Relaxed structures from a DFT study of As on O's site in HfO2 (Pca21)

They can include metastable forms and reference structures, such as a clean host or a free molecule. Learned potentials proposed many of the starting structures, and made any amorphous part.

A periodic cell (AsHf64O127, charge +4, atomic moments summing to 0.7 μB), relaxed in r2SCAN:
192
Lattice="0 10.0601 10.1175 0 10.0601 -10.1175 -10.4923 10.0601 0" pbc="T T T"
O -3.851 14.869 -8.854
O -1.124 10.499 -8.787
O -6.471 15.316 -8.849
O -7.199 18.009 -8.265
O -1.81 12.881 -8.132
As -0.328 11.884 -7.64
Hf -5.455 13.956 -7.579
Hf -8.036 16.273 -7.578
Hf -0.173 8.806 -7.498
Hf -3.053 11.17 -7.508
O -1.485 10.245 -6.302
O -4.044 14.923 -6.322
O -6.665 15.291 -6.322
O -9.237 19.888 -6.302
O -0.618 12.924 -5.966
O -0.71 7.891 -5.767
O -3.366 12.26 -5.758
O -5.963 12.936 -5.776
O -8.587 17.255 -5.762
O -3.363 17.299 -5.792
O -5.956 17.935 -5.772
O -8.575 22.296 -5.81
Hf -7.705 13.925 -5.059
Hf -2.482 8.867 -4.992
Hf -5.127 11.274 -4.995
Hf -2.494 13.947 -5.04
Hf -10.32 16.24 -5.039
Hf -5.086 16.27 -5.039
Hf -7.671 18.897 -5.017
Hf -10.252 21.236 -4.942
O -1.211 5.223 -3.793
O -3.828 9.9 -3.779
O -1.182 10.225 -3.778
O -6.458 10.253 -3.766
O -9.092 14.89 -3.787
O -3.825 14.894 -3.8
O -6.462 15.28 -3.784
O -1.203 15.261 -3.807
O -9.056 19.946 -3.779
O -3.829 19.934 -3.784
O -6.44 20.303 -3.775
O -9.058 24.983 -3.767
O -1.872 12.881 -3.351
O -7.162 12.914 -3.257
O -1.909 17.928 -3.262
O -9.749 22.321 -3.272
O -7.142 22.975 -3.261
O -1.913 7.888 -3.238
O -4.542 12.253 -3.22
O -9.784 17.265 -3.236
O -4.537 17.256 -3.241
O -7.157 17.941 -3.228
Hf -8.01 11.227 -2.557
Hf -0.17 3.864 -2.526
Hf -2.801 6.214 -2.536
Hf -5.419 8.888 -2.5
Hf -0.165 8.881 -2.494
Hf -2.789 11.25 -2.511
Hf -5.434 13.926 -2.505
Hf -0.158 13.936 -2.515
Hf -8.044 16.259 -2.522
Hf -2.799 16.257 -2.532
Hf -5.407 18.942 -2.515
Hf -8.007 21.306 -2.498
O -1.408 5.221 -1.286
O -4.036 9.883 -1.255
O -1.418 10.257 -1.262
O -9.282 14.91 -1.256
O -4.045 14.921 -1.27
O -6.668 15.292 -1.255
O -1.41 15.29 -1.277
O -9.276 19.949 -1.263
O -4.027 19.94 -1.261
O -6.643 20.322 -1.256
O -9.276 24.972 -1.255
O -6.663 10.268 -1.235
O -0.713 2.873 -0.653
O -3.338 7.204 -0.713
O -5.968 7.9 -0.701
O -0.719 7.908 -0.705
O -8.61 12.24 -0.729
O -3.338 12.26 -0.727
O -5.981 12.932 -0.703
O -0.72 12.92 -0.748
O -8.59 17.282 -0.707
O -3.339 17.269 -0.728
O -5.954 17.958 -0.703
O -0.716 17.975 -0.707
O -8.574 22.307 -0.719
O -3.322 22.298 -0.694
O -5.957 22.984 -0.722
O -8.558 27.326 -0.682
Hf -10.295 11.162 -0.269
Hf -2.491 3.905 -0.07
Hf -5.085 6.201 -0.019
Hf -7.682 8.893 0.031
Hf -2.469 8.913 0.011
Hf -5.066 11.249 0.005
Hf -7.704 13.922 -0.007
Hf -2.453 13.936 0.011
Hf -10.314 16.313 -0.043
Hf -5.1 16.259 0.01
Hf -2.493 18.894 -0.025
Hf -7.701 18.978 -0.005
Hf -10.328 21.309 0.01
Hf -5.096 21.298 -0.017
Hf -7.707 23.983 0.021
Hf -10.312 26.331 -0.008
O -1.33 5.326 1.208
O -9.078 10.149 1.233
O -3.83 9.893 1.274
O -6.412 10.248 1.3
O -1.214 10.27 1.264
O -9.118 14.904 1.278
O -3.844 14.92 1.26
O -6.483 15.269 1.273
O -1.218 15.325 1.265
O -9.094 19.922 1.267
O -3.86 19.909 1.262
O -6.468 20.327 1.27
O -9.091 24.993 1.271
O -4.58 7.202 1.786
O -1.95 7.937 1.846
O -4.569 12.254 1.813
O -7.29 12.902 1.809
O -1.924 12.944 1.807
O -4.549 17.273 1.805
O -7.191 17.966 1.804
O -1.92 18.041 1.811
O -9.79 22.314 1.805
O -4.548 22.32 1.805
O -7.17 22.999 1.822
O -9.773 27.376 1.794
O -9.847 17.193 1.869
Hf -2.886 6.28 2.517
Hf -0.183 8.91 2.539
Hf -2.795 11.26 2.536
Hf -5.428 13.927 2.545
Hf -0.181 13.934 2.535
Hf -2.811 16.277 2.529
Hf -5.47 18.929 2.536
Hf -8.063 21.305 2.543
Hf -0.188 4.394 2.575
Hf -5.385 8.888 2.551
Hf -7.867 11.169 2.626
Hf -8.01 16.312 2.564
O -1.441 5.338 3.82
O -4.029 9.892 3.803
O -6.605 10.219 3.839
O -1.418 10.273 3.79
O -4.051 14.923 3.777
O -6.675 15.272 3.806
O -1.425 15.301 3.793
O -9.301 19.96 3.785
O -4.115 19.953 3.82
O -6.686 20.324 3.81
O -9.286 24.974 3.793
O -9.275 15.011 3.861
O -3.333 12.252 4.35
O -5.975 12.894 4.314
O -3.337 17.285 4.333
O -5.972 17.938 4.32
O -0.697 7.942 4.384
O -0.707 12.941 4.352
O -8.574 17.313 4.35
O -8.588 22.305 4.363
Hf -2.462 8.914 5.051
Hf -5.051 11.245 5.089
Hf -7.691 13.921 5.09
Hf -2.448 13.931 5.065
Hf -5.081 16.273 5.066
Hf -7.699 18.974 5.07
Hf -10.333 21.305 5.062
Hf -10.301 16.369 5.158
O -1.229 10.261 6.327
O -3.836 14.916 6.317
O -6.446 15.28 6.328
O -9.087 19.942 6.302
O -4.529 12.24 6.883
O -1.918 12.936 6.896
O -9.767 17.269 6.921
O -4.534 17.284 6.865
O -7.156 17.956 6.877
O -9.811 22.257 6.942
Hf -0.199 8.876 7.551
Hf -2.808 11.251 7.585
Hf -5.42 13.921 7.589
Hf -8.006 16.273 7.622
O -4.014 14.893 8.845
O -9.243 19.86 8.787
O -1.406 10.239 8.853
O -6.638 15.28 8.86

A periodic cell (AsHf32O63, charge +1), relaxed in r2SCAN:
96
Lattice="10.4923 0 0 5.2462 -10.0601 0 5.2462 0 -10.1175" pbc="T T T"
O 6.721 -0.234 -8.952
O 14.659 -9.965 -8.883
O 11.858 -5.225 -8.854
O 17.096 -5.218 -8.867
O 9.159 -4.662 -8.925
O 11.99 -0.173 -8.856
O 19.859 -9.732 -8.836
O 14.491 -4.862 -8.847
O 13.827 -7.304 -8.378
O 16.466 -7.885 -8.315
O 11.191 -2.902 -8.323
O 5.91 -2.834 -8.31
O 13.833 -2.124 -8.319
O 8.564 -7.074 -8.25
O 8.557 -2.113 -8.231
Hf 13.182 -9.113 -7.667
Hf 18.189 -8.852 -7.567
As 10.891 -8.081 -7.586
Hf 15.55 -6.214 -7.59
Hf 7.589 -3.787 -7.595
Hf 12.97 -3.825 -7.6
Hf 10.404 -1.228 -7.556
Hf 5.109 -1.123 -7.555
Hf 10.183 -5.747 -7.544
O 9.035 -9.922 -6.292
O 14.409 -9.904 -6.298
O 6.403 -5.212 -6.333
O 11.68 -5.119 -6.308
O 14.283 -4.863 -6.331
O 9.003 -4.717 -6.278
O 6.596 -0.336 -6.313
O 11.716 -0.153 -6.341
O 12.362 -7.845 -6.07
O 7.164 -7.87 -5.759
O 14.994 -7.231 -5.799
O 12.396 -2.816 -5.818
O 4.545 -2.183 -5.789
O 7.155 -2.898 -5.73
O 9.817 -2.156 -5.733
O 9.794 -7.009 -5.402
Hf 10.624 -8.881 -5.086
Hf 13.268 -6.194 -5.082
Hf 15.923 -8.891 -5.042
Hf 8.013 -6.189 -5
Hf 5.404 -3.853 -5.04
Hf 10.662 -3.824 -4.984
Hf 8.044 -1.208 -5.043
Hf 13.281 -1.188 -5.046
O 14.515 -9.878 -3.799
O 9.273 -9.846 -3.794
O 6.621 -5.223 -3.774
O 11.909 -5.214 -3.802
O 14.507 -4.862 -3.813
O 9.253 -4.79 -3.752
O 6.644 -0.17 -3.818
O 11.897 -0.195 -3.825
O 11.239 -7.886 -3.276
O 13.823 -7.23 -3.314
O 5.939 -7.925 -3.213
O 5.954 -2.863 -3.229
O 11.228 -2.862 -3.229
O 3.34 -2.179 -3.245
O 8.569 -2.175 -3.219
O 8.502 -7.152 -3.127
Hf 10.308 -6.221 -2.564
Hf 10.315 -1.192 -2.56
Hf 7.727 -8.91 -2.54
Hf 12.943 -8.896 -2.549
Hf 5.067 -6.221 -2.536
Hf 7.699 -3.877 -2.521
Hf 12.964 -3.881 -2.522
Hf 5.086 -1.161 -2.548
O 9.098 -9.881 -1.265
O 14.355 -9.887 -1.283
O 6.469 -5.244 -1.27
O 11.701 -5.239 -1.286
O 3.848 -4.887 -1.29
O 1.254 -0.256 -1.343
O 6.479 -0.202 -1.278
O 9.087 -4.843 -1.244
O 4.564 -2.198 -0.752
O 7.155 -7.936 -0.691
O 12.435 -7.896 -0.727
O 4.543 -7.231 -0.712
O 9.804 -7.214 -0.734
O 1.939 -2.913 -0.694
O 7.182 -2.865 -0.701
O 9.812 -2.164 -0.719
Hf 5.446 -8.979 -0.175
Hf 5.438 -3.865 -0.059
Hf 10.707 -8.887 -0.019
Hf 8.048 -6.238 -0.007
Hf 13.268 -6.198 0
Hf 10.646 -3.885 -0.018
Hf 2.838 -1.238 -0.033
Hf 8.058 -1.191 -0.009

A periodic cell (AsHf64O127, charge +3), relaxed in r2SCAN:
192
Lattice="0 10.0601 10.1175 0 10.0601 -10.1175 -10.4923 10.0601 0" pbc="T T T"
O -3.843 14.867 -8.854
O -1.129 10.348 -8.782
O -6.46 15.296 -8.848
O -7.198 17.99 -8.272
As -0.089 11.738 -8.219
O -1.698 12.811 -8.195
Hf -5.43 13.935 -7.579
Hf -8.027 16.257 -7.582
Hf -0.167 8.78 -7.476
Hf -2.947 11.172 -7.482
O -1.45 10.222 -6.289
O -4.025 14.901 -6.317
O -6.65 15.277 -6.326
O -9.211 19.864 -6.31
O -0.709 7.863 -5.753
O -5.952 12.919 -5.784
O -8.581 17.234 -5.763
O -3.358 17.285 -5.797
O -5.959 17.92 -5.767
O -8.57 22.298 -5.8
O -3.344 12.234 -5.737
O -0.697 13.04 -5.689
Hf -7.691 13.917 -5.065
Hf -10.313 21.315 -5.078
Hf -2.471 8.876 -5.003
Hf -5.105 11.255 -5.014
Hf -2.468 13.915 -4.992
Hf -10.31 16.225 -5.043
Hf -5.078 16.256 -5.035
Hf -7.694 18.894 -5.008
O -1.226 5.231 -3.8
O -3.836 9.878 -3.78
O -6.445 10.227 -3.784
O -1.199 10.261 -3.793
O -9.096 14.866 -3.787
O -3.849 14.898 -3.775
O -6.472 15.274 -3.784
O -1.211 15.279 -3.779
O -9.087 19.941 -3.802
O -3.828 19.927 -3.786
O -6.451 20.293 -3.777
O -9.056 24.977 -3.758
O -7.154 12.899 -3.28
O -1.913 17.913 -3.27
O -9.776 22.303 -3.275
O -1.915 7.899 -3.231
O -4.553 12.231 -3.219
O -1.936 12.927 -3.217
O -9.787 17.254 -3.241
O -4.539 17.259 -3.241
O -7.172 17.936 -3.211
O -7.146 22.965 -3.247
Hf -0.188 3.874 -2.559
Hf -7.969 11.193 -2.601
Hf -2.799 6.215 -2.539
Hf -5.407 8.876 -2.508
Hf -0.163 8.901 -2.528
Hf -2.79 11.23 -2.505
Hf -5.431 13.916 -2.502
Hf -0.161 13.909 -2.516
Hf -2.8 16.241 -2.524
Hf -8.058 16.251 -2.51
Hf -5.417 18.937 -2.509
Hf -8.04 21.283 -2.523
O -1.415 5.235 -1.275
O -4.028 9.864 -1.255
O -1.406 10.247 -1.264
O -4.047 14.906 -1.256
O -6.676 15.273 -1.253
O -1.413 15.281 -1.258
O -9.274 19.927 -1.267
O -4.033 19.929 -1.256
O -6.651 20.312 -1.254
O -9.276 24.955 -1.253
O -6.641 10.262 -1.247
O -9.3 14.896 -1.244
O -0.776 2.882 -0.803
O -8.559 12.242 -0.804
O -3.341 7.196 -0.712
O -5.971 7.886 -0.706
O -0.707 7.89 -0.708
O -3.334 12.232 -0.699
O -5.971 12.927 -0.69
O -0.704 12.916 -0.712
O -8.584 17.248 -0.686
O -3.343 17.256 -0.724
O -5.952 17.94 -0.701
O -0.71 17.948 -0.726
O -8.572 22.292 -0.724
O -3.316 22.291 -0.705
O -5.94 22.974 -0.707
O -8.549 27.296 -0.67
Hf -10.275 11.237 -0.504
Hf -2.482 3.901 -0.063
Hf -5.082 6.19 -0.016
Hf -7.68 8.883 0.015
Hf -2.449 8.894 0.005
Hf -5.065 11.236 0.007
Hf -7.717 13.916 0.004
Hf -2.447 13.917 0.012
Hf -5.1 16.243 0.016
Hf -10.329 16.281 0
Hf -2.48 18.878 -0.029
Hf -7.695 18.953 -0.001
Hf -10.316 21.295 0.009
Hf -5.071 21.288 0.003
Hf -7.701 23.963 0.018
Hf -10.314 26.311 -0.006
O -9.095 10.146 1.228
O -1.299 5.241 1.268
O -3.825 9.87 1.274
O -6.418 10.226 1.299
O -1.204 10.251 1.262
O -9.152 14.837 1.327
O -3.845 14.901 1.266
O -6.495 15.253 1.274
O -1.212 15.299 1.27
O -9.075 19.921 1.263
O -3.81 19.915 1.273
O -6.442 20.306 1.275
O -9.081 24.969 1.273
O -4.572 7.185 1.79
O -1.932 7.905 1.831
O -4.575 12.231 1.825
O -7.292 12.877 1.809
O -1.924 12.927 1.82
O -9.819 17.212 1.85
O -4.541 17.259 1.802
O -7.177 17.943 1.817
O -1.91 17.994 1.804
O -9.779 22.296 1.815
O -4.487 22.318 1.819
O -7.149 22.975 1.82
O -9.77 27.349 1.801
Hf -2.867 6.255 2.518
Hf -0.172 8.896 2.534
Hf -2.797 11.239 2.531
Hf -5.436 13.909 2.546
Hf -0.175 13.916 2.534
Hf -2.804 16.262 2.53
Hf -5.443 18.92 2.537
Hf -8.05 21.291 2.546
Hf -5.387 8.862 2.554
Hf -8.036 16.279 2.554
Hf -0.242 4.221 2.713
Hf -7.857 11.148 2.651
O -1.43 5.348 3.829
O -4.026 9.873 3.803
O -1.414 10.261 3.785
O -4.054 14.905 3.778
O -6.676 15.259 3.806
O -1.417 15.281 3.79
O -9.294 19.946 3.773
O -4.084 19.939 3.816
O -6.672 20.308 3.805
O -9.275 24.954 3.791
O -6.592 10.204 3.85
O -9.274 14.977 3.877
O -3.335 12.235 4.342
O -5.977 12.878 4.315
O -8.573 17.286 4.346
O -3.329 17.268 4.337
O -5.955 17.929 4.326
O -0.688 7.932 4.383
O -0.694 12.931 4.361
O -8.58 22.286 4.381
Hf -2.458 8.897 5.05
Hf -5.051 11.228 5.088
Hf -7.692 13.915 5.103
Hf -2.456 13.917 5.051
Hf -5.075 16.258 5.064
Hf -7.69 18.944 5.055
Hf -10.334 21.282 5.057
Hf -10.303 16.344 5.157
O -1.224 10.24 6.31
O -3.834 14.902 6.317
O -6.441 15.268 6.331
O -9.078 19.929 6.271
O -1.924 12.921 6.845
O -4.536 12.229 6.879
O -9.757 17.254 6.914
O -4.533 17.266 6.868
O -7.152 17.942 6.874
O -9.834 22.2 7.004
Hf -0.199 8.843 7.538
Hf -2.811 11.245 7.574
Hf -5.417 13.906 7.594
Hf -8.003 16.259 7.628
O -9.184 19.792 8.748
O -1.43 10.199 8.809
O -4.012 14.886 8.846
O -6.635 15.264 8.862

A periodic cell (AsHf64O127, charge +3), relaxed in r2SCAN:
192
Lattice="0 10.0601 10.1175 0 10.0601 -10.1175 -10.4923 10.0601 0" pbc="T T T"
O -1.205 10.316 -8.869
O -3.85 14.87 -8.844
O -6.466 15.308 -8.844
O -7.198 18.008 -8.257
O -1.761 12.882 -8.116
Hf -5.437 13.934 -7.575
Hf -8.044 16.279 -7.565
Hf -0.202 8.885 -7.529
Hf -2.921 11.155 -7.528
As -0.126 12.132 -7.455
O -1.508 10.162 -6.258
O -4.047 14.924 -6.314
O -6.663 15.281 -6.321
O -9.202 19.823 -6.281
O -0.594 12.987 -5.857
O -0.706 7.87 -5.764
O -3.317 12.255 -5.762
O -5.95 12.932 -5.765
O -3.377 17.311 -5.788
O -5.958 17.933 -5.771
O -8.595 22.281 -5.824
O -8.562 17.215 -5.724
Hf -7.704 13.925 -5.055
Hf -2.487 8.84 -4.991
Hf -5.093 11.264 -5.018
Hf -2.491 13.959 -5.035
Hf -10.326 16.249 -5.04
Hf -5.087 16.268 -5.032
Hf -7.676 18.888 -5.015
Hf -10.277 21.174 -4.966
O -1.215 5.217 -3.794
O -3.832 9.894 -3.774
O -1.197 10.225 -3.756
O -6.453 10.266 -3.764
O -9.09 14.883 -3.783
O -3.824 14.907 -3.792
O -6.462 15.278 -3.779
O -1.195 15.266 -3.796
O -9.07 19.928 -3.771
O -3.835 19.935 -3.781
O -6.45 20.302 -3.773
O -9.06 24.983 -3.762
O -1.887 12.9 -3.318
O -1.91 17.931 -3.264
O -9.76 22.308 -3.283
O -7.151 22.974 -3.261
O -1.91 7.88 -3.214
O -4.538 12.256 -3.229
O -7.173 12.92 -3.238
O -9.793 17.254 -3.215
O -4.542 17.262 -3.231
O -7.158 17.94 -3.213
Hf -0.17 3.861 -2.525
Hf -2.806 6.207 -2.528
Hf -5.425 8.894 -2.501
Hf -0.169 8.88 -2.488
Hf -8.029 11.238 -2.525
Hf -2.791 11.252 -2.512
Hf -5.433 13.922 -2.502
Hf -0.158 13.925 -2.516
Hf -8.043 16.253 -2.524
Hf -2.799 16.269 -2.51
Hf -5.41 18.947 -2.502
Hf -8.025 21.305 -2.502
O -1.406 5.214 -1.289
O -1.426 10.258 -1.251
O -9.284 14.909 -1.259
O -4.049 14.915 -1.263
O -1.413 15.287 -1.268
O -4.028 19.949 -1.251
O -9.281 19.953 -1.256
O -6.647 20.329 -1.253
O -4.044 9.883 -1.25
O -6.676 10.261 -1.228
O -6.672 15.29 -1.248
O -9.28 24.978 -1.247
O -3.337 7.203 -0.704
O -5.973 7.898 -0.695
O -0.72 7.922 -0.686
O -8.637 12.233 -0.695
O -3.343 12.257 -0.719
O -5.987 12.924 -0.705
O -0.72 12.918 -0.74
O -8.589 17.292 -0.707
O -3.338 17.269 -0.71
O -5.955 17.963 -0.693
O -0.717 17.969 -0.721
O -8.577 22.313 -0.721
O -3.315 22.302 -0.692
O -5.952 22.988 -0.711
O -8.558 27.329 -0.68
O -0.716 2.866 -0.646
Hf -10.361 11.136 -0.201
Hf -10.304 16.324 -0.062
Hf -2.478 3.903 -0.049
Hf -5.089 6.198 -0.013
Hf -7.695 8.893 0.042
Hf -2.475 8.914 0.02
Hf -5.069 11.249 0.008
Hf -7.711 13.913 0
Hf -2.452 13.935 0.01
Hf -5.09 16.266 0.018
Hf -2.466 18.927 0.006
Hf -7.696 18.987 -0.003
Hf -10.331 21.309 0.015
Hf -5.079 21.306 0.009
Hf -7.707 23.987 0.028
Hf -10.319 26.344 0.009
O -1.356 5.384 1.176
O -3.836 9.895 1.278
O -9.092 10.14 1.261
O -6.416 10.245 1.303
O -1.215 10.273 1.269
O -3.842 14.911 1.265
O -9.088 14.961 1.256
O -6.474 15.267 1.282
O -1.21 15.306 1.268
O -9.097 19.918 1.274
O -3.863 19.905 1.276
O -6.468 20.335 1.274
O -9.086 24.999 1.279
O -4.588 7.205 1.786
O -4.572 12.25 1.818
O -7.281 12.895 1.813
O -1.926 12.937 1.81
O -4.563 17.263 1.824
O -7.192 17.983 1.809
O -1.928 17.979 1.817
O -9.784 22.314 1.806
O -4.501 22.311 1.82
O -7.158 22.99 1.822
O -9.775 27.402 1.803
O -1.965 7.957 1.87
O -9.87 17.176 1.899
Hf -0.179 4.517 2.544
Hf -2.898 6.288 2.525
Hf -0.187 8.912 2.548
Hf -2.796 11.258 2.54
Hf -5.433 13.924 2.547
Hf -0.181 13.93 2.539
Hf -2.809 16.267 2.531
Hf -5.446 18.948 2.54
Hf -8.06 21.303 2.546
Hf -5.387 8.886 2.556
Hf -7.864 11.152 2.623
Hf -7.989 16.331 2.573
O -1.468 5.373 3.835
O -4.03 9.893 3.806
O -6.597 10.219 3.844
O -1.418 10.275 3.79
O -4.061 14.904 3.791
O -6.673 15.273 3.814
O -1.431 15.283 3.793
O -9.297 19.962 3.793
O -4.091 19.953 3.812
O -6.675 20.327 3.81
O -9.293 24.968 3.795
O -9.258 15.035 3.865
O -5.993 12.887 4.319
O -3.342 17.257 4.342
O -5.967 17.943 4.328
O -0.694 7.953 4.397
O -3.339 12.248 4.355
O -0.711 12.933 4.354
O -8.569 17.328 4.362
O -8.583 22.306 4.36
Hf -2.463 8.916 5.054
Hf -5.058 11.243 5.093
Hf -7.703 13.923 5.089
Hf -2.453 13.929 5.068
Hf -5.085 16.27 5.069
Hf -7.691 18.985 5.079
Hf -10.33 21.308 5.065
Hf -10.304 16.376 5.169
O -1.232 10.265 6.317
O -3.842 14.911 6.325
O -6.455 15.276 6.331
O -9.086 19.945 6.32
O -4.538 12.242 6.885
O -1.921 12.934 6.897
O -9.765 17.274 6.927
O -4.537 17.283 6.871
O -7.157 17.958 6.883
O -9.811 22.265 6.928
Hf -0.201 8.885 7.554
Hf -2.814 11.251 7.584
Hf -5.424 13.92 7.596
Hf -8.012 16.274 7.628
O -1.41 10.244 8.819
O -9.272 19.873 8.819
O -4.015 14.89 8.854
O -6.642 15.281 8.864

A periodic cell (AsHf32O63, charge +3), relaxed in r2SCAN:
96
Lattice="10.4923 0 0 5.2462 -10.0601 0 5.2462 0 -10.1175" pbc="T T T"
Hf 8.07 -1.181 -10.112
O 11.891 -9.969 -8.87
O 9.188 -4.787 -8.866
O 14.597 -9.898 -8.82
O 19.877 -9.725 -8.831
O 11.853 -5.261 -8.818
O 17.132 -5.249 -8.847
O 14.501 -4.833 -8.849
O 11.945 -0.21 -8.844
O 16.47 -7.86 -8.305
O 13.75 -7.236 -8.325
O 11.175 -2.924 -8.297
O 5.936 -2.836 -8.335
O 8.528 -2.112 -8.257
O 13.822 -2.111 -8.321
As 10.38 -8.398 -8.065
O 8.765 -7.289 -8.149
Hf 15.539 -6.184 -7.576
Hf 7.625 -3.816 -7.6
Hf 12.974 -3.826 -7.578
Hf 10.344 -1.239 -7.558
Hf 13.15 -8.967 -7.487
Hf 18.015 -8.933 -7.475
Hf 10.269 -5.804 -7.458
Hf 5.078 -1.254 -7.48
O 9.014 -9.93 -6.301
O 14.376 -9.916 -6.268
O 6.454 -5.236 -6.332
O 11.726 -5.127 -6.272
O 14.32 -4.855 -6.319
O 9.071 -4.714 -6.31
O 6.537 -0.276 -6.305
O 11.65 -0.167 -6.305
O 12.412 -7.877 -5.847
O 15.011 -7.241 -5.81
O 7.141 -2.888 -5.774
O 12.409 -2.813 -5.802
O 4.539 -2.213 -5.776
O 7.14 -7.89 -5.704
O 9.824 -7.065 -5.728
O 9.799 -2.166 -5.734
Hf 10.675 -8.87 -5.117
Hf 15.879 -8.887 -4.974
Hf 8.048 -6.198 -5.031
Hf 13.284 -6.206 -5.034
Hf 5.424 -3.893 -5.03
Hf 10.688 -3.8 -4.966
Hf 8.027 -1.225 -5.021
Hf 13.278 -1.189 -5.009
O 9.311 -9.867 -3.805
O 14.506 -9.902 -3.778
O 6.649 -5.256 -3.786
O 11.924 -5.208 -3.771
O 14.527 -4.854 -3.79
O 9.281 -4.842 -3.787
O 6.647 -0.185 -3.803
O 11.909 -0.189 -3.812
O 11.217 -7.878 -3.299
O 8.58 -7.204 -3.262
O 13.844 -7.231 -3.288
O 5.965 -2.874 -3.241
O 11.237 -2.86 -3.215
O 3.35 -2.173 -3.234
O 8.584 -2.215 -3.235
O 5.923 -7.966 -3.12
Hf 7.782 -8.918 -2.575
Hf 12.923 -8.891 -2.551
Hf 5.073 -6.202 -2.532
Hf 10.332 -6.218 -2.539
Hf 7.7 -3.899 -2.531
Hf 12.976 -3.855 -2.505
Hf 5.097 -1.172 -2.541
Hf 10.307 -1.212 -2.548
O 9.111 -9.865 -1.25
O 14.326 -9.91 -1.292
O 6.462 -5.228 -1.254
O 11.725 -5.24 -1.263
O 3.848 -4.851 -1.265
O 9.093 -4.845 -1.263
O 1.302 -0.308 -1.335
O 6.47 -0.201 -1.265
O 7.175 -7.884 -0.774
O 4.488 -7.187 -0.756
O 12.414 -7.891 -0.72
O 9.789 -7.208 -0.72
O 1.938 -2.894 -0.666
O 7.146 -2.873 -0.715
O 4.528 -2.17 -0.702
O 9.784 -2.176 -0.717
Hf 5.461 -8.904 -0.399
Hf 10.679 -8.896 -0.008
Hf 8.047 -6.21 -0.009
Hf 13.248 -6.176 -0.05
Hf 5.408 -3.866 -0.025
Hf 10.656 -3.873 -0.024
Hf 8.013 -1.23 -0.043
